Relaxed structures: La10Ag8ZnCu

In La10Ag8ZnCu, every Cu atom was replaced by Li, Pt or Au. Each began in the structure of La10Ag8ZnCu, and the atoms and the lattice relaxed within its symmetry.

La10Ag8LiZn (I4/mmm), relaxed in PBEsol:
{"group": "I4/mmm", "cell": {"a": 5.321, "c": 37.243}, "sites": [["Ag", "4e", 0, 0, 0.0986], ["Ag", "4e", 0, 0, 0.2], ["Ag", "4e", 0, 0, 0.2999], ["Ag", "4e", 0, 0, 0.4005], ["La", "4d", 0, 0.5, 0.25], ["La", "8g", 0, 0.5, 0.0503], ["La", "8g", 0, 0.5, 0.15], ["Li", "2a", 0, 0, 0], ["Zn", "2b", 0, 0, 0.5]]}

La10Ag8ZnPt (I4/mmm), relaxed in PBEsol:
{"group": "I4/mmm", "cell": {"a": 5.264, "c": 37.468}, "sites": [["Ag", "4e", 0, 0, 0.0992], ["Ag", "4e", 0, 0, 0.1994], ["Ag", "4e", 0, 0, 0.3007], ["Ag", "4e", 0, 0, 0.4026], ["La", "4d", 0, 0.5, 0.25], ["La", "8g", 0, 0.5, 0.0463], ["La", "8g", 0, 0.5, 0.1486], ["Pt", "2a", 0, 0, 0], ["Zn", "2b", 0, 0, 0.5]]}

La10Ag8ZnAu (I4/mmm), relaxed in PBEsol:
{"group": "I4/mmm", "cell": {"a": 5.299, "c": 37.371}, "sites": [["Ag", "4e", 0, 0, 0.1], ["Ag", "4e", 0, 0, 0.1999], ["Ag", "4e", 0, 0, 0.3002], ["Ag", "4e", 0, 0, 0.4015], ["Au", "2a", 0, 0, 0], ["La", "4d", 0, 0.5, 0.25], ["La", "8g", 0, 0.5, 0.0483], ["La", "8g", 0, 0.5, 0.1494], ["Zn", "2b", 0, 0, 0.5]]}
